Relaxed structures: TiV5Cr2

In TiV5Cr2, every Ti atom was replaced by Mn, Zr or Hf. Each began in the structure of TiV5Cr2, and the atoms and the lattice relaxed within its symmetry.

TiV5Cr2 (I4/mmm), relaxed in LDA (VASP):
{"group": "I4/mmm", "cell": {"a": 5.828, "c": 5.83}, "sites": [["Cr", "4c", 0, 0.5, 0], ["Ti", "2a", 0, 0, 0], ["V", "2b", 0, 0, 0.5], ["V", "8f", 0.25, 0.25, 0.25]]}

TiV5Cr2 (I4/mmm), relaxed in r2SCAN+rVV10 (our DFT code):
{"group": "I4/mmm", "cell": {"a": 5.92, "c": 5.93}, "sites": [["Cr", "4c", 0, 0.5, 0], ["Ti", "2a", 0, 0, 0], ["V", "2b", 0, 0, 0.5], ["V", "8f", 0.25, 0.25, 0.25]]}

MnV5Cr2 (I4/mmm), relaxed in PBEsol (our DFT code):
{"group": "I4/mmm", "cell": {"a": 5.769, "c": 5.77}, "sites": [["Cr", "4c", 0, 0.5, 0], ["Mn", "2a", 0, 0, 0], ["V", "2b", 0, 0, 0.5], ["V", "8f", 0.25, 0.25, 0.25]]}

MnV5Cr2 (I4/mmm), relaxed in r2SCAN+rVV10 (our DFT code) (doubtful: a missing or small moment may come from starting with too little spin, or none):
{"group": "I4/mmm", "cell": {"a": 5.793, "c": 5.793}, "sites": [["Cr", "4c", 0, 0.5, 0], ["Mn", "2a", 0, 0, 0], ["V", "2b", 0, 0, 0.5], ["V", "8f", 0.25, 0.25, 0.25]]}

MnV5Cr2 (I4/mmm), relaxed in HSE06 (our DFT code):
{"group": "I4/mmm", "cell": {"a": 5.781, "c": 5.758}, "sites": [["Cr", "4c", 0, 0.5, 0], ["Mn", "2a", 0, 0, 0], ["V", "2b", 0, 0, 0.5], ["V", "8f", 0.25, 0.25, 0.25]]}

ZrV5Cr2 (I4/mmm), relaxed in PBEsol (our DFT code):
{"group": "I4/mmm", "cell": {"a": 5.977, "c": 5.998}, "sites": [["Cr", "4c", 0, 0.5, 0], ["V", "2b", 0, 0, 0.5], ["V", "8f", 0.25, 0.25, 0.25], ["Zr", "2a", 0, 0, 0]]}

ZrV5Cr2 (I4/mmm), relaxed in r2SCAN+rVV10 (our DFT code):
{"group": "I4/mmm", "cell": {"a": 6.006, "c": 6.033}, "sites": [["Cr", "4c", 0, 0.5, 0], ["V", "2b", 0, 0, 0.5], ["V", "8f", 0.25, 0.25, 0.25], ["Zr", "2a", 0, 0, 0]]}

ZrV5Cr2 (I4/mmm), relaxed in HSE06 (our DFT code):
{"group": "I4/mmm", "cell": {"a": 5.992, "c": 6.02}, "sites": [["Cr", "4c", 0, 0.5, 0], ["V", "2b", 0, 0, 0.5], ["V", "8f", 0.25, 0.25, 0.25], ["Zr", "2a", 0, 0, 0]]}

HfV5Cr2 (I4/mmm), relaxed in PBEsol (our DFT code):
{"group": "I4/mmm", "cell": {"a": 5.977, "c": 5.992}, "sites": [["Cr", "4c", 0, 0.5, 0], ["Hf", "2a", 0, 0, 0], ["V", "2b", 0, 0, 0.5], ["V", "8f", 0.25, 0.25, 0.25]]}

HfV5Cr2 (I4/mmm), relaxed in LDA (VASP):
{"group": "I4/mmm", "cell": {"a": 5.912, "c": 5.928}, "sites": [["Cr", "4c", 0, 0.5, 0], ["Hf", "2a", 0, 0, 0], ["V", "2b", 0, 0, 0.5], ["V", "8f", 0.25, 0.25, 0.25]]}

HfV5Cr2 (I4/mmm), relaxed in r2SCAN+rVV10 (our DFT code):
{"group": "I4/mmm", "cell": {"a": 6.004, "c": 6.027}, "sites": [["Cr", "4c", 0, 0.5, 0], ["Hf", "2a", 0, 0, 0], ["V", "2b", 0, 0, 0.5], ["V", "8f", 0.25, 0.25, 0.25]]}

HfV5Cr2 (I4/mmm), relaxed in HSE06 (our DFT code):
{"group": "I4/mmm", "cell": {"a": 5.984, "c": 6.04}, "sites": [["Cr", "4c", 0, 0.5, 0], ["Hf", "2a", 0, 0, 0], ["V", "2b", 0, 0, 0.5], ["V", "8f", 0.25, 0.25, 0.25]]}

MnV5Cr2 (I4/mmm), held on the lattice of TiV5Cr2, spin-polarized, relaxed in r2SCAN (our DFT code) (doubtful):
{"group": "I4/mmm", "cell": {"a": 5.935, "c": 5.944}, "sites": [["Cr", "4c", 0, 0.5, 0], ["Mn", "2a", 0, 0, 0], ["V", "2b", 0, 0, 0.5], ["V", "8f", 0.25, 0.25, 0.25]]}

MnV5Cr2 (I4/mmm), held on the lattice of TiV5Cr2, spin-polarized, relaxed in PBEsol (our DFT code):
{"group": "I4/mmm", "cell": {"a": 5.891, "c": 5.892}, "sites": [["Cr", "4c", 0, 0.5, 0], ["Mn", "2a", 0, 0, 0], ["V", "2b", 0, 0, 0.5], ["V", "8f", 0.25, 0.25, 0.25]]}

MnV5Cr2 (I4/mmm), held on the lattice of TiV5Cr2, spin-polarized, relaxed in r2SCAN+rVV10 (our DFT code) (doubtful):
{"group": "I4/mmm", "cell": {"a": 5.92, "c": 5.93}, "sites": [["Cr", "4c", 0, 0.5, 0], ["Mn", "2a", 0, 0, 0], ["V", "2b", 0, 0, 0.5], ["V", "8f", 0.25, 0.25, 0.25]]}
